Relaxed structures: V2W

Films of V2W with (10-10) faces were cut to different thicknesses. Each has the bulk's composition, and bare surfaces. Indices refer to the conventional cell of the ordered crystal (P-3m1). On the cubic axes of the simpler crystal in which V and W aren't told apart, (10-10) is of the type {211}. The in-plane lattice was held at the bulk's, and all atoms relaxed.

V2W (P-3m1), relaxed in PBEsol:
{"group": "P-3m1", "cell": {"a": 4.243, "c": 2.668}, "sites": [["V", "2d", "1/3", "2/3", 0.3287], ["W", "1a", 0, 0, 0]]}

V2W (P-3m1), relaxed in r2SCAN+D3(BJ):
{"group": "P-3m1", "cell": {"a": 4.237, "c": 2.684}, "sites": [["V", "2d", "1/3", "2/3", 0.3266], ["W", "1a", 0, 0, 0]]}

The (10-10) surface of V2W (P-3m1), 3.7 Å film, relaxed in r2SCAN:
3
Lattice="4.2618 0 0 0 2.6955 0 0 0 15.4491" pbc="T T F"
V 0 1.003 6.694
W 2.131 0 7.725
V 0 1.693 8.755

The (10-10) surface of V2W (P-3m1), 3.7 Å film, relaxed in PBEsol:
3
Lattice="4.2426 0 0 0 2.6678 0 0 0 15.4491" pbc="T T F"
V 0 0.981 6.696
W 2.121 0 7.725
V 0 1.687 8.753

The (10-10) surface of V2W (P-3m1), 3.7 Å film, relaxed in r2SCAN+D3(BJ):
3
Lattice="4.2371 0 0 0 2.6839 0 0 0 15.4491" pbc="T T F"
V 0 1.001 6.687
W 2.119 0 7.725
V 0 1.683 8.762

The (10-10) surface of V2W (P-3m1), 7.3 Å film, relaxed in r2SCAN:
6
Lattice="4.2618 0 0 0 2.6955 0 0 0 19.1228" pbc="T T F"
V 0 1.064 6.66
W 2.131 0.019 7.722
V 0 1.815 8.898
V 2.131 0.88 10.225
W 0 2.677 11.401
V 2.131 1.632 12.463

The (10-10) surface of V2W (P-3m1), 7.3 Å film, relaxed in PBEsol:
6
Lattice="4.2426 0 0 0 2.6678 0 0 0 19.1228" pbc="T T F"
V 0 1.038 6.674
W 2.121 0.011 7.735
V 0 1.792 8.909
V 2.121 0.876 10.214
W 0 2.657 11.387
V 2.121 1.63 12.449

The (10-10) surface of V2W (P-3m1), 7.3 Å film, relaxed in r2SCAN+D3(BJ):
6
Lattice="4.2371 0 0 0 2.6839 0 0 0 19.1228" pbc="T T F"
V 0 1.058 6.651
W 2.119 0.016 7.719
V 0 1.806 8.9
V 2.119 0.878 10.222
W 0 2.668 11.403
V 2.119 1.626 12.472

The (10-10) surface of V2W (P-3m1), 11.0 Å film, relaxed in r2SCAN:
9
Lattice="4.2618 0 0 0 2.6955 0 0 0 22.7964" pbc="T T F"
V 0 1.076 6.662
W 2.131 0.032 7.715
V 0 1.837 8.899
V 2.131 0.897 10.193
W 0 0 11.398
V 2.131 1.798 12.603
V 0 0.858 13.898
W 2.131 2.664 15.081
V 0 1.619 16.134

The (10-10) surface of V2W (P-3m1), 11.0 Å film, relaxed in PBEsol:
9
Lattice="4.2426 0 0 0 2.6678 0 0 0 22.7964" pbc="T T F"
V 0 1.041 6.679
W 2.121 0.02 7.735
V 0 1.808 8.919
V 2.121 0.89 10.195
W 0 0 11.398
V 2.121 1.777 12.601
V 0 0.86 13.877
W 2.121 2.648 15.062
V 0 1.627 16.117

The (10-10) surface of V2W (P-3m1), 11.0 Å film, relaxed in r2SCAN+D3(BJ):
9
Lattice="4.2371 0 0 0 2.6839 0 0 0 22.7964" pbc="T T F"
V 0 1.066 6.658
W 2.119 0.025 7.719
V 0 1.826 8.908
V 2.119 0.894 10.196
W 0 0 11.398
V 2.119 1.79 12.601
V 0 0.858 13.888
W 2.119 2.659 15.077
V 0 1.618 16.139

The (10-10) surface of V2W (P-3m1), 14.7 Å film, relaxed in r2SCAN:
12
Lattice="4.2618 0 0 0 2.6955 0 0 0 26.4701" pbc="T T F"
V 0 1.099 6.656
W 2.131 0.048 7.71
V 0 1.853 8.893
V 2.131 0.917 10.182
W 0 0.003 11.388
V 2.131 1.812 12.607
V 0 0.883 13.863
W 2.131 2.692 15.082
V 0 1.779 16.288
V 2.131 0.843 17.577
W 0 2.648 18.76
V 2.131 1.597 19.814

The (10-10) surface of V2W (P-3m1), 14.7 Å film, relaxed in PBEsol:
12
Lattice="4.2426 0 0 0 2.6678 0 0 0 26.4701" pbc="T T F"
V 0 1.058 6.683
W 2.121 0.031 7.738
V 0 1.819 8.922
V 2.121 0.908 10.195
W 0 0.003 11.397
V 2.121 1.788 12.613
V 0 0.88 13.857
W 2.121 2.665 15.073
V 0 1.76 16.275
V 2.121 0.849 17.548
W 0 2.636 18.732
V 2.121 1.61 19.787

The (10-10) surface of V2W (P-3m1), 14.7 Å film, relaxed in r2SCAN+D3(BJ):
12
Lattice="4.2371 0 0 0 2.6839 0 0 0 26.4701" pbc="T T F"
V 0 1.089 6.661
W 2.119 0.039 7.722
V 0 1.839 8.912
V 2.119 0.912 10.194
W 0 0.003 11.395
V 2.119 1.803 12.611
V 0 0.881 13.859
W 2.119 2.681 15.075
V 0 1.772 16.276
V 2.119 0.845 17.558
W 0 2.645 18.748
V 2.119 1.595 19.809
